Relaxed structures: YAsO4

In YAsO4, a fraction x of the As atoms was replaced by P. Every composition used one cell of 12 atoms with 2 of these sites, and the atoms and the lattice relaxed.

Y2AsPO8 (I-4m2), relaxed in LDA (CP2K):
{"group": "I-4m2", "cell": {"a": 6.899, "c": 6.094}, "sites": [["As", "2b", 0, 0, 0.5], ["O", "8i", 0, 0.1841, 0.3187], ["O", "8i", 0, 0.3258, 0.9096], ["P", "2d", 0, 0.5, 0.75], ["Y", "2a", 0, 0, 0], ["Y", "2c", 0, 0.5, 0.25]]}
